Relaxed structures: AlP

A uniaxial stress strained AlP along [11-20]. Positive strain is tensile. The atoms and the rest of the lattice relaxed, so that the only stress is the imposed one.

AlP (P63mc), +1% uniaxial strain along [11-20], relaxed in PBEsol:
{"group": "Cmc2_1", "cell": {"a": 3.9, "b": 6.664, "c": 6.328}, "sites": [["Al", "4a", 0, 0.3337, 0.0003], ["P", "4a", 0, 0.3314, 0.6247]]}

AlP (P63mc), +2% uniaxial strain along [11-20], relaxed in PBEsol:
{"group": "Cmc2_1", "cell": {"a": 3.938, "b": 6.64, "c": 6.317}, "sites": [["Al", "4a", 0, 0.3341, 0.0007], ["P", "4a", 0, 0.3294, 0.6243]]}

AlP (P63mc), +3% uniaxial strain along [11-20], relaxed in PBEsol:
{"group": "Cmc2_1", "cell": {"a": 3.977, "b": 6.615, "c": 6.305}, "sites": [["Al", "4a", 0, 0.3345, 0.0011], ["P", "4a", 0, 0.3274, 0.6239]]}

AlP (P63mc), +3% uniaxial strain along [11-20], other dimensions held, relaxed in PBEsol:
{"group": "Cmc2_1", "cell": {"a": 3.977, "b": 6.688, "c": 6.339}, "sites": [["Al", "4a", 0, 0.3341, 0.001], ["P", "4a", 0, 0.3293, 0.624]]}
